Computed properties of Pt3CoB4 (Pm)

Pt3CoB4 was modelled from Fe3CoB4 (Pm; itself made from FeB by substitution) by replacing Fe by Pt.

How was it computed?
The geometry is from PBEsol (VASP, 520 eV cutoff) under symmetry constraints.

Computing times, on virtual CPUs of a shared server
Method | k-points | One run
PBEsol (VASP) | 9×12×7 | 2.9 min on 2 CPUs
r2SCAN (VASP) | 9×12×7 | 5.7 min on 6 CPUs
One run is the wall time to compute the 8-atom cell from scratch, at fixed geometry with those k-points, plus any analysis of its bands, orbitals and charges, which differs between methods.

The cell's proportions changed by 50% as it relaxed. The density of states is a broadened average over interpolated bands, and can be 20% or more from the value at the Fermi level itself. The properties listed below are for a state with no moment on Co.

What does the calculation predict?
Property | PBEsol
Formation energy (eV/atom) | −0.097
Volume per atom (Å³) | 10.49
Density of states at E_F (states/eV per atom) | 0.24

It has no band gap in PBEsol. The machine-learned potential PET-OMat-S has no result, as it relaxes the crystal to another structure.

Where are the atoms?
The crystal is monoclinic (Pm). Its primitive cell in extended XYZ format, in Å:
8
Lattice="3.6502 0 -0.1218 0 3.1456 0 -0.1717 0 7.3129" pbc="T T T"
B 3.049 1.573 0.069
B 0.571 0 0.016
B 1.293 0 3.419
B 2.22 1.573 3.406
Pt 1.22 1.573 1.325
Pt 2.246 0 6.079
Pt 0.439 1.573 4.612
Co 3.049 0 2.524